Relaxed structures: Ta5Mo3

In Ta5Mo3, one Ta atom in 15 (site 3 of 3) was replaced by Ti, Zr or Nb. All runs used one cell of 24 atoms, in which the atoms and the lattice relaxed.

Ta5Mo3 (C2/m), relaxed in PBEsol:
{"group": "C2/m", "cell": {"a": 10.211, "b": 3.201, "c": 9.192, "beta": 117.46}, "sites": [["Mo", "2c", 0, 0, 0.5], ["Mo", "4i", 0.2472, 0.5, 0.1184], ["Ta", "2a", 0, 0, 0], ["Ta", "4i", 0.004, 0.5, 0.7447], ["Ta", "4i", 0.2446, 0.5, 0.6274]]}

Ta5Mo3 (C2/m), relaxed in HSE06:
{"group": "C2/m", "cell": {"a": 10.278, "b": 3.212, "c": 9.293, "beta": 117.9}, "sites": [["Mo", "2c", 0, 0, 0.5], ["Mo", "4i", 0.2469, 0.5, 0.1169], ["Ta", "2a", 0, 0, 0], ["Ta", "4i", 0.0055, 0.5, 0.7426], ["Ta", "4i", 0.243, 0.5, 0.6275]]}

Ti substituting for Ta (site 3 of 3) in Ta5Mo3 (C2/m), 1 in 15, relaxed in r2SCAN:
24
Lattice="5.1406 -4.826 -0.0102 -5.1406 -4.826 0.0102 4.2687 0 -8.2099" pbc="T T T"
Ta 4.268 -6.429 -8.202
Ta 4.268 -3.223 -8.202
Mo 1.161 -6.435 -7.24
Mo 6.307 -4.826 -7.245
Mo 1.161 -3.217 -7.24
Ta 3.129 -8.036 -6.103
Ti 3.103 -4.826 -6.083
Ta 3.129 -1.616 -6.103
Ta 5.311 -6.432 -5.164
Ta 0.186 -4.826 -5.155
Ta 5.311 -3.22 -5.164
Mo 2.134 -6.437 -4.101
Mo -3.001 -4.826 -4.096
Mo 2.134 -3.215 -4.101
Ta -1.039 -6.436 -3.056
Ta 4.094 -4.826 -3.082
Ta -1.039 -3.216 -3.056
Ta 1.14 -8.041 -2.112
Ta 1.138 -4.826 -2.103
Ta 1.14 -1.611 -2.112
Mo 3.107 -6.436 -0.97
Mo 3.107 -3.216 -0.97
Mo -2.035 -4.826 -0.949
Ta -5.137 -4.826 0.006

Ti substituting for Ta (site 3 of 3) in Ta5Mo3 (C2/m), 1 in 15, relaxed in PBEsol:
24
Lattice="5.1035 -4.7935 -0.0011 -5.1035 -4.7935 0.0011 4.2233 0 -8.1432" pbc="T T T"
Ta 4.223 -6.386 -8.135
Ta 4.223 -3.202 -8.135
Mo 1.142 -6.391 -7.18
Mo 6.249 -4.794 -7.177
Mo 1.142 -3.196 -7.18
Ta 3.104 -7.982 -6.062
Ta 3.104 -1.605 -6.062
Ti 3.08 -4.794 -6.045
Ta 5.256 -6.388 -5.116
Ta 0.169 -4.794 -5.117
Ta 5.256 -3.199 -5.116
Mo 2.112 -6.392 -4.069
Mo -2.987 -4.794 -4.073
Mo 2.112 -3.195 -4.069
Ta 4.065 -4.794 -3.052
Ta -1.031 -6.391 -3.036
Ta -1.031 -3.196 -3.036
Ta 1.12 -7.987 -2.086
Ta 1.118 -4.794 -2.078
Ta 1.12 -1.6 -2.086
Mo 3.082 -6.392 -0.962
Mo -2.022 -4.794 -0.952
Mo 3.082 -3.195 -0.962
Ta -5.1 -4.794 -0.002

Ti substituting for Ta (site 3 of 3) in Ta5Mo3 (C2/m), 1 in 15, relaxed in HSE06:
24
Lattice="5.1374 -4.8117 -0.0203 -5.1374 -4.8117 0.0203 4.2821 0 -8.2161" pbc="T T T"
Ta 4.281 -6.409 -8.207
Ta 4.281 -3.215 -8.207
Mo 6.32 -4.812 -7.265
Mo 1.177 -6.415 -7.248
Mo 1.177 -3.209 -7.248
Ta 3.123 -8.01 -6.099
Ti 3.094 -4.812 -6.074
Ta 3.123 -1.613 -6.099
Ta 5.329 -6.411 -5.175
Ta 0.21 -4.812 -5.157
Ta 5.329 -3.212 -5.175
Mo 2.142 -6.418 -4.104
Mo -2.991 -4.812 -4.089
Mo 2.142 -3.206 -4.104
Ta -1.044 -6.418 -3.053
Ta 4.086 -4.812 -3.089
Ta -1.044 -3.205 -3.053
Ta 1.159 -8.017 -2.123
Ta 1.157 -4.812 -2.113
Ta 1.159 -1.607 -2.123
Mo 3.105 -6.418 -0.968
Mo 3.105 -3.206 -0.968
Mo -2.035 -4.812 -0.935
Ta -5.134 -4.812 0.016

Zr substituting for Ta (site 3 of 3) in Ta5Mo3 (C2/m), 1 in 15, relaxed in r2SCAN:
24
Lattice="5.1614 -4.8426 -0.0114 -5.1614 -4.8426 0.0114 4.2878 0 -8.2476" pbc="T T T"
Mo 1.147 -6.473 -7.286
Mo 6.345 -4.843 -7.287
Mo 1.147 -3.212 -7.286
Ta 3.145 -8.087 -6.131
Zr 3.137 -4.843 -6.13
Ta 3.145 -1.598 -6.131
Ta 5.357 -6.476 -5.172
Ta 0.163 -4.843 -5.165
Ta 5.357 -3.209 -5.172
Mo 2.128 -6.472 -4.096
Mo -3.013 -4.843 -4.109
Mo 2.128 -3.213 -4.096
Ta -1.048 -6.456 -3.064
Ta 4.113 -4.843 -3.075
Ta -1.048 -3.229 -3.064
Ta 1.145 -8.072 -2.123
Ta 1.144 -4.843 -2.11
Ta 1.145 -1.614 -2.123
Mo 3.121 -6.456 -0.977
Mo -2.048 -4.843 -0.97
Mo 3.121 -3.229 -0.977
Ta 0.015 -6.477 -0.017
Ta 5.162 -4.843 -0.021
Ta 0.015 -3.208 -0.017

Zr substituting for Ta (site 3 of 3) in Ta5Mo3 (C2/m), 1 in 15, relaxed in PBEsol:
24
Lattice="5.1228 -4.8098 -0.0011 -5.1228 -4.8098 0.0011 4.2393 0 -8.178" pbc="T T T"
Mo 1.127 -6.428 -7.224
Mo 6.283 -4.81 -7.216
Mo 1.127 -3.192 -7.224
Ta 3.117 -8.03 -6.088
Zr 3.11 -4.81 -6.086
Ta 3.117 -1.589 -6.088
Ta 5.299 -6.431 -5.123
Ta 0.145 -4.81 -5.127
Ta 5.299 -3.189 -5.123
Mo 2.105 -6.427 -4.064
Mo -3 -4.81 -4.085
Mo 2.105 -3.193 -4.064
Ta -1.041 -6.413 -3.045
Ta 4.084 -4.81 -3.043
Ta -1.041 -3.207 -3.045
Ta 1.123 -8.016 -2.095
Ta 1.122 -4.81 -2.085
Ta 1.123 -1.603 -2.095
Mo 3.096 -6.413 -0.968
Mo -2.034 -4.81 -0.972
Mo 3.096 -3.207 -0.968
Ta 0.013 -6.43 -0.015
Ta 5.124 -4.81 -0.01
Ta 0.013 -3.189 -0.015

Zr substituting for Ta (site 3 of 3) in Ta5Mo3 (C2/m), 1 in 15, relaxed in HSE06:
24
Lattice="5.1575 -4.8292 -0.0224 -5.1575 -4.8292 0.0224 4.3021 0 -8.2536" pbc="T T T"
Mo 1.163 -6.455 -7.294
Mo 6.358 -4.829 -7.305
Mo 1.163 -3.204 -7.294
Ta 3.139 -8.065 -6.127
Zr 3.131 -4.829 -6.126
Ta 3.139 -1.593 -6.127
Ta 5.376 -6.459 -5.183
Ta 0.187 -4.829 -5.163
Ta 5.376 -3.199 -5.183
Mo 2.136 -6.454 -4.099
Mo -3.002 -4.829 -4.102
Mo 2.136 -3.205 -4.099
Ta -1.052 -6.439 -3.06
Ta 4.103 -4.829 -3.083
Ta -1.052 -3.22 -3.06
Ta 1.164 -8.05 -2.135
Ta 1.164 -4.829 -2.12
Ta 1.164 -1.609 -2.135
Mo 3.119 -6.439 -0.975
Mo -2.047 -4.829 -0.955
Mo 3.119 -3.22 -0.975
Ta 0.015 -6.46 -0.016
Ta 5.158 -4.829 -0.031
Ta 0.015 -3.199 -0.016

Nb substituting for Ta (site 3 of 3) in Ta5Mo3 (C2/m), 1 in 15, relaxed in r2SCAN:
24
Lattice="5.142 -4.8304 -0.016 -5.142 -4.8304 0.016 4.279 0 -8.2307" pbc="T T T"
Ta 4.278 -6.439 -8.23
Ta -0.86 -4.83 -8.214
Ta 4.278 -3.222 -8.23
Mo 1.176 -6.439 -7.252
Mo 6.32 -4.83 -7.271
Mo 1.176 -3.221 -7.252
Ta 3.136 -8.057 -6.121
Nb 3.143 -4.83 -6.124
Ta 3.136 -1.604 -6.121
Ta 5.314 -6.44 -5.174
Ta 0.169 -4.83 -5.152
Ta 5.314 -3.221 -5.174
Mo 2.139 -6.439 -4.118
Mo 7.277 -4.83 -4.131
Mo 2.139 -3.221 -4.118
Ta -1.039 -6.443 -3.058
Ta 4.106 -4.83 -3.063
Ta -1.039 -3.218 -3.058
Ta 1.142 -8.049 -2.108
Ta 1.143 -4.83 -2.111
Ta 1.142 -1.612 -2.108
Mo 3.106 -6.442 -0.979
Mo -2.039 -4.83 -0.968
Mo 3.106 -3.219 -0.979

Nb substituting for Ta (site 3 of 3) in Ta5Mo3 (C2/m), 1 in 15, relaxed in PBEsol:
24
Lattice="5.104 -4.8017 -0.003 -5.104 -4.8017 0.003 4.2269 0 -8.1581" pbc="T T T"
Ta 4.226 -6.4 -8.156
Ta 4.226 -3.203 -8.156
Mo 1.149 -6.4 -7.189
Mo 6.253 -4.802 -7.195
Mo 1.149 -3.203 -7.189
Ta 3.107 -8.008 -6.076
Nb 3.114 -4.802 -6.078
Ta 3.107 -1.595 -6.076
Ta 5.256 -6.401 -5.122
Ta 0.15 -4.802 -5.114
Ta 5.256 -3.202 -5.122
Mo 2.114 -6.401 -4.082
Mo 7.213 -4.802 -4.081
Mo 2.114 -3.202 -4.082
Ta -1.033 -6.404 -3.038
Ta 4.074 -4.802 -3.032
Ta -1.033 -3.199 -3.038
Ta 1.119 -8.001 -2.081
Ta 1.12 -4.802 -2.084
Ta 1.119 -1.603 -2.081
Mo 3.081 -6.404 -0.968
Mo -2.025 -4.802 -0.969
Mo 3.081 -3.2 -0.968
Ta -5.101 -4.802 0.003

Nb substituting for Ta (site 3 of 3) in Ta5Mo3 (C2/m), 1 in 15, relaxed in HSE06:
24
Lattice="5.1382 -4.8168 -0.0315 -5.1382 -4.8168 0.0315 4.3006 0 -8.2363" pbc="T T T"
Ta 4.299 -6.42 -8.235
Ta -0.834 -4.817 -8.203
Ta 4.299 -3.214 -8.235
Mo 1.202 -6.42 -7.256
Mo 6.338 -4.817 -7.291
Mo 1.202 -3.213 -7.256
Ta 3.136 -8.034 -6.117
Nb 3.143 -4.817 -6.12
Ta 3.136 -1.6 -6.117
Ta 5.336 -6.421 -5.187
Ta 5.336 -3.213 -5.187
Ta 0.195 -4.817 -5.149
Mo 2.151 -6.42 -4.122
Mo 7.284 -4.817 -4.15
Mo 2.151 -3.213 -4.122
Ta -1.04 -6.425 -3.052
Ta 4.102 -4.817 -3.072
Ta -1.04 -3.208 -3.052
Ta 1.164 -8.026 -2.118
Ta 1.164 -4.817 -2.122
Ta 1.164 -1.608 -2.118
Mo 3.104 -6.424 -0.979
Mo -2.037 -4.817 -0.952
Mo 3.104 -3.21 -0.979
